Relaxed structures: CdZnTe2

A uniaxial stress strained CdZnTe2 along [11-20]. Positive strain is tensile. The atoms and the rest of the lattice relaxed, so that the only stress is the imposed one.

CdZnTe2 (P3m1), -1% uniaxial strain along [11-20], relaxed in PBE (VASP):
{"group": "Cm", "cell": {"a": 7.843, "b": 4.464, "c": 7.47, "beta": 90.02}, "sites": [["Cd", "2a", 0.0005, 0, 0.5065], ["Te", "2a", 0.1692, 0.5, 0.3588], ["Te", "2a", 0.4979, 0.5, 0.8886], ["Zn", "2a", 0.1657, 0.5, 0.0001]]}

CdZnTe2 (P3m1), -2% uniaxial strain along [11-20], relaxed in PBE (VASP):
{"group": "Cm", "cell": {"a": 7.874, "b": 4.419, "c": 7.483, "beta": 90.03}, "sites": [["Cd", "2a", 0.0007, 0, 0.5071], ["Te", "2a", 0.1714, 0.5, 0.3583], ["Te", "2a", 0.496, 0.5, 0.8883], ["Zn", "2a", 0.1651, 0.5, 0.0004]]}

CdZnTe2 (P3m1), -3% uniaxial strain along [11-20], relaxed in PBE (VASP):
{"group": "Cm", "cell": {"a": 7.904, "b": 4.374, "c": 7.496, "beta": 90.05}, "sites": [["Cd", "2a", 0.0008, 0, 0.5076], ["Te", "2a", 0.1735, 0.5, 0.3577], ["Te", "2a", 0.4943, 0.5, 0.8879], ["Zn", "2a", 0.1647, 0.5, 0.0007]]}

CdZnTe2 (P3m1), -3% uniaxial strain along [11-20], other dimensions held, relaxed in PBE (VASP):
{"group": "Cm", "cell": {"a": 7.811, "b": 4.374, "c": 7.457, "beta": 90.0}, "sites": [["Cd", "2a", 0.0007, 0, 0.5082], ["Te", "2a", 0.1719, 0.5, 0.3573], ["Te", "2a", 0.4956, 0.5, 0.888], ["Zn", "2a", 0.1652, 0.5, 0.0004]]}
